Crystal record: Ru2Pt5Ge2Si2 (P3m1)

This crystal was modelled from Ru2Ni5Ge2Si2 (P3m1; itself made from Ni7Ge4 by substitution) by replacing Ni by Co, then replacing Co by Pt.

How was it computed?
The geometry is from PBEsol (GPAW, 650 eV cutoff) under symmetry constraints. Values from the machine-learned potential MACE-MPA-0 follow a separate relaxation.

Computing times, on virtual CPUs of a shared Intel Xeon server
Method | k-points | One run
PBEsol (GPAW) | 10×10×3 | 2 min on 8 CPUs
MS2 (VASP) | 10×10×3 | not given
MACE-MPA-0 | n/a | under 1 s on 1 CPU
One run is the wall time to compute the 11-atom cell from scratch, at fixed geometry with those k-points, plus any analysis of its bands, orbitals and charges, which differs between methods.

A machine-learned potential finds that this structure, once disturbed, distorts and gains at least 25 meV per atom. The density of states is a broadened average over interpolated bands, and can be 20% or more from the value at the Fermi level itself.

Where are the atoms?
Trigonal, P3m1 (No. 156), with a = 4.066 Å, c = 11.802 Å
Si 1c (2/3, 1/3, 0.2605), 1b (1/3, 2/3, 0.0034)
Pt 1a (0, 0, 0.9143), 1a (0, 0, 0.1285), 1a (0, 0, 0.6416), 1c (2/3, 1/3, 0.5093), 1b (1/3, 2/3, 0.7855)
Ge 1c (2/3, 1/3, 0.7268), 1b (1/3, 2/3, 0.4453)
Ru 1a (0, 0, 0.3575), 1b (1/3, 2/3, 0.2272)

What is known of its stability?
At 0 K, MACE-MPA-0 finds a vibration that is very soft or unstable.

What does the calculation predict?
Formation energy (eV/atom): PBEsol gives −0.319, MACE-MPA-0 gives −0.311
Volume per atom (Å³): PBEsol gives 15.36, MACE-MPA-0 gives 15.73
Density of states within 0.4 eV of E_F (states/eV per atom): PBEsol gives 0.49

It has no band gap in PBEsol, and the states at the Fermi level are mainly Pt d and Ru d.